Relaxed structures: Ta7NbC4

One point defect at a time was put into Ta7NbC4: Ta vacancy (site 2 of 7); Ta vacancy (site 7 of 7); Nb interstitial. The perfect cell has 48 atoms. Its lattice was held, and the atoms relaxed.

Ta7NbC4 (P3m1), relaxed in r2SCAN+D3(BJ)-ATM:
{"group": "P3m1", "cell": {"a": 3.107, "c": 19.729}, "sites": [["C", "1b", "1/3", "2/3", 0.0002], ["C", "1b", "1/3", "2/3", 0.2498], ["C", "1b", "1/3", "2/3", 0.499], ["C", "1b", "1/3", "2/3", 0.7505], ["Nb", "1c", "2/3", "1/3", 0.5633], ["Ta", "1a", 0, 0, 0.1862], ["Ta", "1a", 0, 0, 0.436], ["Ta", "1a", 0, 0, 0.6869], ["Ta", "1a", 0, 0, 0.9366], ["Ta", "1c", "2/3", "1/3", 0.0638], ["Ta", "1c", "2/3", "1/3", 0.3135], ["Ta", "1c", "2/3", "1/3", 0.8141]]}

A neutral Ta vacancy (site 2 of 7) in Ta7NbC4 (P3m1), 48-atom cell, relaxed in r2SCAN:
{"group": "P3m1", "cell": {"a": 6.228, "c": 19.773}, "sites": [["C", "1c", "2/3", "1/3", 0.0021], ["C", "1c", "2/3", "1/3", 0.2482], ["C", "1c", "2/3", "1/3", 0.4988], ["C", "1c", "2/3", "1/3", 0.7503], ["C", "3d", 0.1666, 0.3332, 0.7505], ["C", "3d", 0.1668, 0.3336, 0.4983], ["C", "3d", 0.1673, 0.3347, 0.0003], ["C", "3d", 0.172, 0.3441, 0.2511], ["Nb", "1b", "1/3", "2/3", 0.5622], ["Nb", "3d", 0.3331, 0.1665, 0.5625], ["Ta", "1a", 0, 0, 0.4358], ["Ta", "1a", 0, 0, 0.6869], ["Ta", "1a", 0, 0, 0.9369], ["Ta", "1b", "1/3", "2/3", 0.0657], ["Ta", "1b", "1/3", "2/3", 0.3174], ["Ta", "1b", "1/3", "2/3", 0.8137], ["Ta", "3d", 0.0002, 0.5001, 0.9377], ["Ta", "3d", 0.0059, 0.5029, 0.1876], ["Ta", "3d", 0.3278, 0.1639, 0.3098], ["Ta", "3d", 0.3292, 0.1646, 0.0641], ["Ta", "3d", 0.3332, 0.1666, 0.8139], ["Ta", "3d", 0.5001, 0.0002, 0.6871], ["Ta", "3d", 0.5004, 0.0007, 0.4355]]}

A neutral Ta vacancy (site 2 of 7) in Ta7NbC4 (P3m1), 48-atom cell, relaxed in PBEsol:
{"group": "P3m1", "cell": {"a": 6.195, "c": 19.701}, "sites": [["C", "1c", "2/3", "1/3", 0.002], ["C", "1c", "2/3", "1/3", 0.2483], ["C", "1c", "2/3", "1/3", 0.499], ["C", "1c", "2/3", "1/3", 0.7503], ["C", "3d", 0.1667, 0.3333, 0.7504], ["C", "3d", 0.1668, 0.3335, 0.4985], ["C", "3d", 0.1673, 0.3345, 0.0005], ["C", "3d", 0.1715, 0.3431, 0.2508], ["Nb", "1b", "1/3", "2/3", 0.5619], ["Nb", "3d", 0.3329, 0.1665, 0.5623], ["Ta", "1a", 0, 0, 0.436], ["Ta", "1a", 0, 0, 0.687], ["Ta", "1a", 0, 0, 0.9372], ["Ta", "1b", "1/3", "2/3", 0.0652], ["Ta", "1b", "1/3", "2/3", 0.3173], ["Ta", "1b", "1/3", "2/3", 0.8135], ["Ta", "3d", 0.006, 0.503, 0.1878], ["Ta", "3d", 0.3281, 0.1641, 0.3098], ["Ta", "3d", 0.3297, 0.1649, 0.0641], ["Ta", "3d", 0.3332, 0.1666, 0.8137], ["Ta", "3d", 0.5, 0, 0.9379], ["Ta", "3d", 0.5001, 0.0002, 0.6871], ["Ta", "3d", 0.5004, 0.0008, 0.4356]]}

A neutral Ta vacancy (site 2 of 7) in Ta7NbC4 (P3m1), 48-atom cell, relaxed in r2SCAN+D3(BJ)-ATM:
{"group": "P3m1", "cell": {"a": 6.214, "c": 19.729}, "sites": [["C", "1c", "2/3", "1/3", 0.0021], ["C", "1c", "2/3", "1/3", 0.2482], ["C", "1c", "2/3", "1/3", 0.4988], ["C", "1c", "2/3", "1/3", 0.7503], ["C", "3d", 0.1666, 0.3332, 0.7505], ["C", "3d", 0.1668, 0.3336, 0.4983], ["C", "3d", 0.1673, 0.3346, 0.0003], ["C", "3d", 0.1718, 0.3437, 0.251], ["Nb", "1b", "1/3", "2/3", 0.5623], ["Nb", "3d", 0.333, 0.1665, 0.5626], ["Ta", "1a", 0, 0, 0.4356], ["Ta", "1a", 0, 0, 0.6868], ["Ta", "1a", 0, 0, 0.9368], ["Ta", "1b", "1/3", "2/3", 0.0657], ["Ta", "1b", "1/3", "2/3", 0.3174], ["Ta", "1b", "1/3", "2/3", 0.8138], ["Ta", "3d", 0.0002, 0.5001, 0.9377], ["Ta", "3d", 0.0058, 0.5029, 0.1875], ["Ta", "3d", 0.3278, 0.1639, 0.3099], ["Ta", "3d", 0.329, 0.1645, 0.0643], ["Ta", "3d", 0.3332, 0.1666, 0.814], ["Ta", "3d", 0.5001, 0.0002, 0.6869], ["Ta", "3d", 0.5004, 0.0008, 0.4353]]}

A neutral Ta vacancy (site 7 of 7) in Ta7NbC4 (P3m1), 48-atom cell, relaxed in r2SCAN:
{"group": "P3m1", "cell": {"a": 6.228, "c": 19.773}, "sites": [["C", "1c", "2/3", "1/3", 0.2496], ["C", "1c", "2/3", "1/3", 0.4988], ["C", "1c", "2/3", "1/3", 0.7524], ["C", "1c", "2/3", "1/3", 0.9985], ["C", "3d", 0.1666, 0.3332, 0.4989], ["C", "3d", 0.1668, 0.3336, 0.2491], ["C", "3d", 0.1673, 0.3347, 0.7507], ["C", "3d", 0.172, 0.344, 0.0015], ["Nb", "1b", "1/3", "2/3", 0.5628], ["Nb", "3d", 0.3332, 0.1666, 0.5631], ["Ta", "1a", 0, 0, 0.186], ["Ta", "1a", 0, 0, 0.436], ["Ta", "1a", 0, 0, 0.6872], ["Ta", "1b", "1/3", "2/3", 0.0678], ["Ta", "1b", "1/3", "2/3", 0.3123], ["Ta", "1b", "1/3", "2/3", 0.816], ["Ta", "3d", 0.0003, 0.5001, 0.6881], ["Ta", "3d", 0.006, 0.503, 0.938], ["Ta", "3d", 0.3278, 0.1639, 0.0602], ["Ta", "3d", 0.3291, 0.1646, 0.8145], ["Ta", "3d", 0.3331, 0.1665, 0.3126], ["Ta", "3d", 0.5001, 0.0002, 0.4361], ["Ta", "3d", 0.5004, 0.0007, 0.1857]]}

A neutral Ta vacancy (site 7 of 7) in Ta7NbC4 (P3m1), 48-atom cell, relaxed in PBEsol:
{"group": "P3m1", "cell": {"a": 6.195, "c": 19.701}, "sites": [["C", "1c", "2/3", "1/3", 0.2496], ["C", "1c", "2/3", "1/3", 0.4992], ["C", "1c", "2/3", "1/3", 0.7522], ["C", "1c", "2/3", "1/3", 0.9985], ["C", "3d", 0.1667, 0.3333, 0.4992], ["C", "3d", 0.1668, 0.3335, 0.2491], ["C", "3d", 0.1673, 0.3345, 0.7508], ["C", "3d", 0.1715, 0.343, 0.001], ["Nb", "1b", "1/3", "2/3", 0.5627], ["Nb", "3d", 0.3332, 0.1666, 0.5629], ["Ta", "1a", 0, 0, 0.1861], ["Ta", "1a", 0, 0, 0.4364], ["Ta", "1a", 0, 0, 0.6874], ["Ta", "1b", "1/3", "2/3", 0.0675], ["Ta", "1b", "1/3", "2/3", 0.3122], ["Ta", "1b", "1/3", "2/3", 0.8155], ["Ta", "3d", 0, 0.5, 0.6882], ["Ta", "3d", 0.0061, 0.503, 0.938], ["Ta", "3d", 0.3282, 0.1641, 0.0601], ["Ta", "3d", 0.3298, 0.1649, 0.8143], ["Ta", "3d", 0.3329, 0.1665, 0.3126], ["Ta", "3d", 0.5001, 0.0002, 0.4364], ["Ta", "3d", 0.5004, 0.0008, 0.1858]]}

A neutral Ta vacancy (site 7 of 7) in Ta7NbC4 (P3m1), 48-atom cell, relaxed in r2SCAN+D3(BJ)-ATM:
{"group": "P3m1", "cell": {"a": 6.214, "c": 19.729}, "sites": [["C", "1a", 0, 0, 0.2496], ["C", "1a", 0, 0, 0.4988], ["C", "1a", 0, 0, 0.7525], ["C", "1a", 0, 0, 0.9985], ["C", "3d", 0.0001, 0.5, 0.4989], ["C", "3d", 0.5001, 0.0002, 0.2491], ["C", "3d", 0.5007, 0.0013, 0.7507], ["C", "3d", 0.5051, 0.0103, 0.0014], ["Nb", "1c", "2/3", "1/3", 0.563], ["Nb", "3d", 0.1667, 0.3334, 0.5632], ["Ta", "1b", "1/3", "2/3", 0.1858], ["Ta", "1b", "1/3", "2/3", 0.4359], ["Ta", "1b", "1/3", "2/3", 0.6871], ["Ta", "1c", "2/3", "1/3", 0.0678], ["Ta", "1c", "2/3", "1/3", 0.3125], ["Ta", "1c", "2/3", "1/3", 0.8161], ["Ta", "3d", 0.1668, 0.3336, 0.3127], ["Ta", "3d", 0.1688, 0.3377, 0.8147], ["Ta", "3d", 0.1694, 0.3388, 0.0603], ["Ta", "3d", 0.3326, 0.1663, 0.1856], ["Ta", "3d", 0.3331, 0.1666, 0.436], ["Ta", "3d", 0.3335, 0.1668, 0.688], ["Ta", "3d", 0.3392, 0.1696, 0.9378]]}

A neutral Nb interstitial in Ta7NbC4 (P3m1), 48-atom cell, relaxed in r2SCAN:
{"group": "P3m1", "cell": {"a": 6.228, "c": 19.773}, "sites": [["C", "1a", 0, 0, 0.0029], ["C", "1a", 0, 0, 0.2472], ["C", "1a", 0, 0, 0.4951], ["C", "1a", 0, 0, 0.7538], ["C", "3d", 0.0003, 0.5001, 0.2476], ["C", "3d", 0.0115, 0.5057, 0.7584], ["C", "3d", 0.5001, 0.0003, 0.0024], ["C", "3d", 0.5053, 0.0107, 0.4911], ["Nb", "1a", 0, 0, 0.6241], ["Nb", "1c", "2/3", "1/3", 0.56], ["Nb", "3d", 0.1804, 0.3608, 0.5531], ["Ta", "1b", "1/3", "2/3", 0.185], ["Ta", "1b", "1/3", "2/3", 0.4281], ["Ta", "1b", "1/3", "2/3", 0.6903], ["Ta", "1b", "1/3", "2/3", 0.94], ["Ta", "1c", "2/3", "1/3", 0.0651], ["Ta", "1c", "2/3", "1/3", 0.3102], ["Ta", "1c", "2/3", "1/3", 0.822], ["Ta", "3d", 0.165, 0.3301, 0.8191], ["Ta", "3d", 0.1663, 0.3326, 0.3097], ["Ta", "3d", 0.1667, 0.3335, 0.0648], ["Ta", "3d", 0.3303, 0.1651, 0.431], ["Ta", "3d", 0.3326, 0.1663, 0.9405], ["Ta", "3d", 0.3336, 0.1668, 0.1852], ["Ta", "3d", 0.3607, 0.1803, 0.6974]]}

A neutral Nb interstitial in Ta7NbC4 (P3m1), 48-atom cell, relaxed in PBEsol:
{"group": "P3m1", "cell": {"a": 6.195, "c": 19.701}, "sites": [["C", "1c", "2/3", "1/3", 0.0028], ["C", "1c", "2/3", "1/3", 0.2473], ["C", "1c", "2/3", "1/3", 0.4954], ["C", "1c", "2/3", "1/3", 0.7539], ["C", "3d", 0.1611, 0.3222, 0.7587], ["C", "3d", 0.1666, 0.3333, 0.2476], ["C", "3d", 0.1667, 0.3334, 0.0025], ["C", "3d", 0.172, 0.3439, 0.4909], ["Nb", "1b", "1/3", "2/3", 0.5592], ["Nb", "1c", "2/3", "1/3", 0.6237], ["Nb", "3d", 0.3062, 0.1531, 0.5525], ["Ta", "1a", 0, 0, 0.1852], ["Ta", "1a", 0, 0, 0.4285], ["Ta", "1a", 0, 0, 0.6908], ["Ta", "1a", 0, 0, 0.9403], ["Ta", "1b", "1/3", "2/3", 0.0649], ["Ta", "1b", "1/3", "2/3", 0.31], ["Ta", "1b", "1/3", "2/3", 0.8217], ["Ta", "3d", 0.0002, 0.5001, 0.1854], ["Ta", "3d", 0.0263, 0.5132, 0.6977], ["Ta", "3d", 0.3333, 0.1666, 0.0647], ["Ta", "3d", 0.334, 0.167, 0.3094], ["Ta", "3d", 0.3368, 0.1684, 0.8191], ["Ta", "3d", 0.5003, 0.0006, 0.9407], ["Ta", "3d", 0.5017, 0.0034, 0.4312]]}

A neutral Nb interstitial in Ta7NbC4 (P3m1), 48-atom cell, relaxed in r2SCAN+D3(BJ)-ATM:
{"group": "P3m1", "cell": {"a": 6.214, "c": 19.729}, "sites": [["C", "1c", "2/3", "1/3", 0.0029], ["C", "1c", "2/3", "1/3", 0.2472], ["C", "1c", "2/3", "1/3", 0.4953], ["C", "1c", "2/3", "1/3", 0.7536], ["C", "3d", 0.1609, 0.3219, 0.7583], ["C", "3d", 0.1665, 0.3331, 0.2477], ["C", "3d", 0.1668, 0.3336, 0.0024], ["C", "3d", 0.172, 0.344, 0.4912], ["Nb", "1b", "1/3", "2/3", 0.5602], ["Nb", "1c", "2/3", "1/3", 0.6242], ["Nb", "3d", 0.3057, 0.1529, 0.5533], ["Ta", "1a", 0, 0, 0.185], ["Ta", "1a", 0, 0, 0.4281], ["Ta", "1a", 0, 0, 0.6899], ["Ta", "1a", 0, 0, 0.9398], ["Ta", "1b", "1/3", "2/3", 0.0651], ["Ta", "1b", "1/3", "2/3", 0.3104], ["Ta", "1b", "1/3", "2/3", 0.822], ["Ta", "3d", 0.0003, 0.5001, 0.1852], ["Ta", "3d", 0.0276, 0.5138, 0.6972], ["Ta", "3d", 0.3332, 0.1666, 0.0649], ["Ta", "3d", 0.3341, 0.167, 0.3098], ["Ta", "3d", 0.3366, 0.1683, 0.8191], ["Ta", "3d", 0.5004, 0.0008, 0.9403], ["Ta", "3d", 0.5016, 0.0031, 0.431]]}
